Orthorhombic CoMnVS4 from first principles

This crystal was built from CoMnNiS4 (Imma; itself made from NiCo2S4 by substitution) by replacing Ni by V.

PBE: plane-wave DFT (VASP), gave the structure
MACE-MPA-0: machine-learned potential, relaxed for itself

Computing times, on virtual CPUs of a shared server
Method | k-points | One run
PBE (VASP) | 7×7×7 | 4.9 min on 16 CPUs
MACE-MPA-0 | n/a | under 1 s on 1 CPU
One run is the wall time to compute the 14-atom cell from scratch, at fixed geometry with those k-points, plus any analysis of its bands, orbitals and charges, which differs between methods.

The density of states is a broadened average over interpolated bands, and can be 20% or more from the value at the Fermi level itself. The formation energy's elemental references include antiferromagnetic fcc Mn and the S8 molecule. Bulk CoMnVS4 was computed with parallel spins. At its relaxed geometry under PBE, one antiparallel start ends about 85 meV per magnetic atom higher, and no other order was tried.

data_CoMnVS4
_symmetry_space_group_name_H-M 'Imma'
_symmetry_Int_Tables_number 74
_cell_length_a 6.952
_cell_length_b 7.014
_cell_length_c 9.817
_cell_angle_alpha 90
_cell_angle_beta 90
_cell_angle_gamma 90
loop_
_atom_site_label
_atom_site_fract_x
_atom_site_fract_y
_atom_site_fract_z
S1 0.2581 0.25 0.0135
S2 0 0.0278 0.2522
Mn1 0 0 0.5
Co1 0.25 0.25 0.25
V1 0 0.75 0.1297

Property | PBE | MACE-MPA-0
Formation energy (eV/atom) | −0.547 | −0.556
Spin moment per atom (μB) | 0.98 | n/a
Volume per atom (Å³) | 17.09 | 16.30
Bulk modulus (GPa) | n/a | 72
Density of states within 0.4 eV of E_F (states/eV per atom) | 0.54 | n/a

It has no band gap in PBE, and the states at the Fermi level are mainly V d, Co d and Mn d.

At 0 K, MACE-MPA-0 finds no imaginary vibration at the zone centre.